Relaxed structures: Ca3Rh8In

One point defect at a time was put into Ca3Rh8In: Ca vacancy (next to 3 Ca, 1 In and 12 Rh); Ca-on-Rh antisite (site 4 of 4). The perfect cell has 36 atoms. Its lattice was held, and the atoms relaxed.

Ca3Rh8In (Cm), relaxed in r2SCAN:
{"group": "Cm", "cell": {"a": 9.128, "b": 5.27, "c": 9.12, "beta": 109.49}, "sites": [["Ca", "2a", 0.3744, 0.5, 0.623], ["Ca", "2a", 0.4985, 0, 0.4956], ["Ca", "2a", 0.4999, 0.5, 0.9997], ["In", "2a", 0.374, 0, 0.1221], ["Rh", "2a", 0.1871, 0.5, 0.0612], ["Rh", "2a", 0.1871, 0, 0.5614], ["Rh", "2a", 0.4363, 0.5, 0.306], ["Rh", "2a", 0.4375, 0, 0.8154], ["Rh", "4b", 0.1849, 0.2488, 0.306], ["Rh", "4b", 0.189, 0.2485, 0.8154]]}

Ca3Rh8In (Cm), relaxed in PBEsol:
{"group": "Cm", "cell": {"a": 9.069, "b": 5.236, "c": 9.063, "beta": 109.49}, "sites": [["Ca", "2a", 0.3744, 0.5, 0.623], ["Ca", "2a", 0.4987, 0, 0.4961], ["Ca", "2a", 0.4998, 0.5, 0.9994], ["In", "2a", 0.3741, 0, 0.1223], ["Rh", "2a", 0.187, 0.5, 0.0611], ["Rh", "2a", 0.1871, 0, 0.5612], ["Rh", "2a", 0.4362, 0.5, 0.3064], ["Rh", "2a", 0.4374, 0, 0.8149], ["Rh", "4b", 0.1851, 0.2489, 0.3064], ["Rh", "4b", 0.1888, 0.2486, 0.815]]}

A neutral Ca vacancy (next to 3 Ca, 1 In and 12 Rh) in Ca3Rh8In (Cm), 36-atom cell, relaxed in r2SCAN:
35
Lattice="-2.6349 -1.5213 -8.5978 -7.9048 4.5638 0 7.9048 4.5638 0" pbc="T T T"
Ca -2.646 -1.205 -8.583
Ca -5.001 2.875 -8.583
Rh -7.73 4.453 -8.131
Rh 2.471 4.469 -8.095
Rh -2.644 4.77 -8.131
In -5.254 6.086 -7.658
In 0.009 6.098 -7.658
Rh -5.334 1.513 -5.974
Rh 0.093 1.507 -6.022
Rh -9.173 3.742 -5.981
Rh -6.546 3.781 -6.035
Rh 1.276 3.779 -6.047
Rh 3.913 3.752 -5.974
Rh -3.981 3.876 -5.981
Rh -1.283 3.89 -6.022
Rh -2.634 6.132 -6.035
In -2.617 1.532 -5.638
Ca 2.632 1.53 -4.358
Ca 0.006 6.078 -4.358
Rh -0.059 3.008 -3.852
Rh -5.224 3.029 -3.81
Rh 5.281 3.089 -3.81
Ca -0.124 0.052 -3.334
Ca -2.652 4.43 -3.334
Ca 2.776 4.645 -3.321
Rh -1.365 2.254 -1.798
Rh 1.336 2.295 -1.766
Rh 0.021 4.574 -1.766
Rh -3.974 2.279 -1.604
Rh -5.319 4.542 -1.633
Rh 5.257 4.547 -1.604
Rh -3.92 6.813 -1.615
Rh -1.361 6.814 -1.633
Rh 1.305 6.89 -1.615
Ca 2.401 4.429 -0.007

A neutral Ca vacancy (next to 3 Ca, 1 In and 12 Rh) in Ca3Rh8In (Cm), 36-atom cell, relaxed in PBEsol:
35
Lattice="-2.618 -1.5115 -8.5438 -7.8541 4.5346 0 7.8541 4.5346 0" pbc="T T T"
Ca -2.628 -1.207 -8.535
Ca -4.978 2.862 -8.535
Rh -7.684 4.428 -8.084
Rh 2.456 4.441 -8.053
Rh -2.626 4.735 -8.084
In -5.225 6.049 -7.615
In 0.008 6.054 -7.615
Rh 0.085 1.494 -5.982
Rh -6.501 3.754 -6
Rh 1.267 3.755 -6.004
Rh -1.282 3.861 -5.982
Rh -2.617 6.096 -6
Rh -5.298 1.499 -5.942
Rh -9.113 3.727 -5.946
Rh 3.885 3.731 -5.942
Rh -3.947 3.848 -5.946
In -2.6 1.522 -5.419
Ca 2.617 1.516 -4.343
Ca 0.004 6.043 -4.343
Rh -5.16 2.987 -3.792
Rh -0.076 2.979 -3.835
Rh 5.242 3.107 -3.792
Ca -0.092 0.041 -3.308
Ca -2.628 4.435 -3.308
Ca 2.719 4.593 -3.297
Rh -1.358 2.239 -1.784
Rh 1.323 2.279 -1.749
Rh 0.018 4.541 -1.749
Rh -3.942 2.26 -1.62
Rh -5.276 4.515 -1.634
Rh 5.222 4.525 -1.62
Rh -3.894 6.762 -1.623
Rh -1.346 6.777 -1.634
Rh 1.291 6.85 -1.623
Ca 2.391 4.404 -0.009

A neutral Ca-on-Rh antisite (site 4 of 4) in Ca3Rh8In (Cm), 36-atom cell, relaxed in r2SCAN:
36
Lattice="-2.6349 -1.5213 -8.5978 -7.9048 4.5638 0 7.9048 4.5638 0" pbc="T T T"
Ca -2.589 7.584 -8.567
Ca -0.045 2.962 -8.536
Ca -5.226 3.122 -8.538
Rh -7.86 4.556 -8.068
Rh -2.639 4.557 -8.066
Rh 2.711 4.504 -8.043
In -2.655 1.51 -7.57
In 2.635 1.542 -7.528
In -0.053 6.111 -7.389
Rh -1.318 -0.762 -5.968
Rh -5.283 1.528 -5.968
Rh -0.014 1.527 -5.968
Rh -6.582 3.809 -5.958
Rh -3.951 3.796 -5.969
Rh -1.317 3.802 -5.965
Rh 1.295 3.805 -5.959
Rh 3.967 3.796 -5.967
Rh -2.64 6.094 -5.968
Ca -2.603 1.504 -4.441
Ca -5.279 6.077 -4.356
Ca 0.006 6.097 -4.299
Rh -0.017 3.039 -3.782
Rh -5.329 3.079 -3.817
Rh 5.25 3.07 -3.791
Ca -0.032 0.022 -3.274
Ca 2.572 4.466 -3.311
Ca -2.589 4.67 -3.315
Rh -1.231 2.235 -1.561
Ca -3.965 2.292 -1.593
Rh 1.316 2.27 -1.6
Rh 0.005 4.543 -1.576
Rh 5.357 4.506 -1.559
Rh -5.344 4.602 -1.632
Rh -3.932 6.853 -1.59
Rh -1.309 6.856 -1.597
Rh 1.26 6.891 -1.604

A neutral Ca-on-Rh antisite (site 4 of 4) in Ca3Rh8In (Cm), 36-atom cell, relaxed in PBEsol:
36
Lattice="-2.618 -1.5115 -8.5438 -7.8541 4.5346 0 7.8541 4.5346 0" pbc="T T T"
Ca -0.039 2.949 -8.488
Ca -5.195 3.095 -8.488
Ca -2.576 7.536 -8.516
Rh -7.816 4.53 -8.02
Rh -2.627 4.527 -8.016
Rh 2.693 4.48 -7.994
In -2.633 1.502 -7.518
In 2.619 1.527 -7.48
In -0.052 6.072 -7.352
Rh -1.311 -0.755 -5.928
Rh -5.248 1.517 -5.925
Rh -0.012 1.518 -5.93
Rh -6.542 3.786 -5.918
Rh -3.926 3.771 -5.929
Rh -1.31 3.778 -5.925
Rh 1.288 3.782 -5.918
Rh 3.939 3.773 -5.927
Rh -2.624 6.054 -5.926
Ca -2.584 1.493 -4.403
Ca 2.608 1.506 -4.324
Ca 0.002 6.057 -4.274
Rh -0.016 3.023 -3.759
Rh 5.216 3.048 -3.767
Rh -5.301 3.062 -3.794
Ca -0.029 0.02 -3.252
Ca 2.556 4.444 -3.287
Ca -2.577 4.636 -3.29
Rh -1.22 2.218 -1.552
Ca -3.936 2.274 -1.59
Rh 1.31 2.254 -1.594
Rh 0.006 4.516 -1.571
Rh -5.308 4.571 -1.623
Rh -3.907 6.807 -1.583
Rh -1.299 6.811 -1.589
Rh 1.253 6.846 -1.596
Rh 5.326 4.477 -1.549
